TmGdNiP2 (P63mc)

The starting structure is that of Tm2NiAs2 (P63mc), with the Tm on one of its sites replaced by Gd, and As replaced by P.

VASP relaxed the atoms and the lattice in PBE+U, with PBE PAW potentials (P, Ni_pv, Gd, Tm_3), a 520 eV cutoff, Gaussian smearing of 0.1 eV, U = 6 eV on Gd f and 8×8×2 k-points along the computed cell's own vectors. The spins are collinear and spin–orbit coupling is left out, so no moment has an orbital part. An atom's moment is the part within a sphere round it, so the atoms' moments needn't add up to the cell's. In a test, a search of spin orders like the one below ended with antiparallel spins for three in four known antiferromagnets, and with parallel ones for seven in eight ferromagnets.

Computing times, on virtual CPUs of a shared server
Method | k-points | Work | Runs | Total CPU time
PBE+U (VASP) | 8×8×2 | 1 cell of 10 atoms, relaxed | 7 | 21 h
A total includes any relaxation, mostly from another method's geometry, and further runs for band edges, spin states, other properties or references, whose cells and meshes can differ.

The 4f electrons of Tm are frozen in the core, as in Tm³⁺, so no computed moment includes theirs. By Hund's rules the free ion has 7 μB, from spin and orbit together, and a crystal's field can lower that. The PBE+U formation energy is against the pure elements, each relaxed by the same method, and has no fitted corrections. In a test on known compounds, such values lay typically 0.05 eV per atom from measured enthalpies, and over 0.18 in one case of ten. It doesn't show whether the crystal is stable against other compounds.

The crystal is hexagonal, P63mc (No. 186), with a = 3.949 Å, c = 14.161 Å. These and the sites are of the conventional cell, and the computed one has 10 atoms.

Element | Site | Position | Spin moment in PBE+U, without the 4f electrons of Tm (μB)
P | 2a | 0, 0, 0.4915 | −0.04
P | 2b | 1/3, 2/3, 0.2480 | −0.02
Ni | 2a | 0, 0, 0.2530 | −0.02
Gd | 2b | 2/3, 1/3, 0.1107 | 6.90
Tm | 2b | 2/3, 1/3, 0.3805 | 0.00

Net spin moment of the 10-atom cell, without the 4f electrons of Tm: PBE+U gives 14.26 μB
Formation energy: PBE+U gives −1.355 eV/atom
Volume: PBE+U gives 19.12 Å³ per atom

In PBE+U the state given has parallel spins, and no gap or one of under 0.1 eV. Its spins started with sizes of 1.5 μB on Ni and 7 μB on Gd. The crystal was first relaxed from a start with the spin of Gd opposed to those of the 3d metals, and two other patterns of signs were then tried at that geometry. The first state is the one given. The nearest other had antiparallel spins that cancel, and lay 3 meV per atom of Gd above it. So small a difference leaves the true order open. The relaxation kept the symmetry of the atoms and their starting spins. Any distortions of under 0.02 Å were then averaged out.